Relaxed structures: Co3Ge

In Co3Ge, the spins of the Co atoms were started parallel, alternating in sign from one plane of Co to the next, or absent. The atoms, the lattice and the sizes of the moments relaxed in each state.

Co3Ge (Cmcm), spins ferromagnetic, relaxed in PBEsol (VASP):
{"group": "Cmcm", "cell": {"a": 6.333, "b": 7.455, "c": 3.704}, "sites": [["Co", "4c", 0, 0.1, 0.75], ["Co", "8g", 0.2239, 0.3839, 0.75], ["Ge", "4c", 0, 0.3333, 0.25]]}

Co3Ge (Cmcm), spins ferromagnetic, relaxed in SOGGA11 (VASP):
{"group": "Cmcm", "cell": {"a": 6.517, "b": 7.733, "c": 3.81}, "sites": [["Co", "4c", 0, 0.0986, 0.75], ["Co", "8g", 0.2219, 0.3849, 0.75], ["Ge", "4c", 0, 0.3289, 0.25]]}

Co3Ge (Cmcm), spins ferromagnetic, relaxed in r2SCAN (VASP) (doubtful):
{"group": "Cmcm", "cell": {"a": 6.035, "b": 7.797, "c": 3.836}, "sites": [["Co", "4c", 0, 0.1064, 0.75], ["Co", "8g", 0.2304, 0.3821, 0.75], ["Ge", "4c", 0, 0.3455, 0.25]]}

Co3Ge (Cmcm), spins alternating (001) planes, relaxed in PBEsol (VASP):
{"group": "Cmcm", "cell": {"a": 6.247, "b": 7.501, "c": 3.686}, "sites": [["Co", "4c", 0, 0.3975, 0.75], ["Co", "8g", 0.2217, 0.1104, 0.75], ["Ge", "4c", 0, 0.1746, 0.25]]}

Co3Ge (Cmcm), spins alternating (001) planes, relaxed in SOGGA11 (VASP):
{"group": "Cmcm", "cell": {"a": 6.415, "b": 7.804, "c": 3.788}, "sites": [["Co", "4c", 0, 0.1017, 0.25], ["Co", "8g", 0.2199, 0.3908, 0.25], ["Ge", "4c", 0, 0.3224, 0.75]]}

Co3Ge (Cmcm), no spin, relaxed in PBEsol (VASP):
{"group": "Cmcm", "cell": {"a": 6.247, "b": 7.501, "c": 3.685}, "sites": [["Co", "4c", 0, 0.1025, 0.75], ["Co", "8g", 0.2216, 0.3897, 0.75], ["Ge", "4c", 0, 0.3252, 0.25]]}

Co3Ge (Cmcm), no spin, relaxed in SOGGA11 (VASP):
{"group": "Cmcm", "cell": {"a": 6.407, "b": 7.808, "c": 3.785}, "sites": [["Co", "4c", 0, 0.1014, 0.75], ["Co", "8g", 0.219, 0.3914, 0.75], ["Ge", "4c", 0, 0.3198, 0.25]]}

Co3Ge (Cmcm), no spin, relaxed in r2SCAN (VASP):
{"group": "Cmcm", "cell": {"a": 6.245, "b": 7.541, "c": 3.692}, "sites": [["Co", "4c", 0, 0.1033, 0.75], ["Co", "8g", 0.2207, 0.39, 0.75], ["Ge", "4c", 0, 0.3235, 0.25]]}

Co3Ge (Cmcm), no spin, relaxed in mBEEF (VASP):
{"group": "Cmcm", "cell": {"a": 6.221, "b": 7.488, "c": 3.661}, "sites": [["Co", "4c", 0, 0.1065, 0.75], ["Co", "8g", 0.2238, 0.3885, 0.75], ["Ge", "4c", 0, 0.3297, 0.25]]}
